Y2ZnO4 (R3m)

Y2ZnO4 was built from Sc2ZnO4 (R3m; itself made from InGaZnO4 by substitution) by replacing Sc by Y.

How was it computed?
We optimised the atoms and lattice with plane-wave PBE in VASP, keeping the symmetry. For comparison we relaxed it with the machine-learned potential MACE-MPA-0.

Computing times, on virtual CPUs of a shared server
Method | k-points | One run
PBE (VASP) | 8×8×8 | 3.1 min on 1 CPU
TPSS (VASP) | 8×8×8 | 4.9 min on 4 CPUs
MACE-MPA-0 | n/a | under 1 s on 1 CPU
One run is the wall time to compute the 7-atom cell from scratch, at fixed geometry with those k-points, plus any analysis of its bands, orbitals and charges, which differs between methods.

In PBE, the valence edge lies off the points of symmetry and was only roughly located, which at times puts the hole mass 10% or more off.

Where are the atoms?
data_Y2ZnO4
_symmetry_space_group_name_H-M 'R3m'
_symmetry_Int_Tables_number 160
_cell_length_a 3.658
_cell_length_b 3.658
_cell_length_c 26.736
_cell_angle_alpha 90
_cell_angle_beta 90
_cell_angle_gamma 120
loop_
_atom_site_label
_atom_site_fract_x
_atom_site_fract_y
_atom_site_fract_z
O1 0 0 0.7046
O2 0 0 0.2965
O3 0 0 0.8768
O4 0 0 0.1267
Y1 0 0 0.2134
Y2 0 0 0.0038
Zn1 0 0 0.7782

Zn has 5 O at 1.97 to 2.64 Å.

What does the calculation predict?
Property | PBE | MACE-MPA-0
Band gap (eV) | 2.29 | n/a
Formation energy (eV/atom) | −2.849 | −2.953
Volume per atom (Å³) | 14.76 | 14.90
Bulk modulus (GPa) | n/a | 122
Harmonic-mean electron mass (m_e) | 0.387 | n/a
Harmonic-mean hole mass (m_e) | 2.44 | n/a

In PBE the gap is nearly direct; the valence edge is mainly O p.

What is known of its stability?
At 0 K, MACE-MPA-0 finds it unstable, with imaginary vibration in a supercell of 28 atoms (down to 55i cm⁻¹).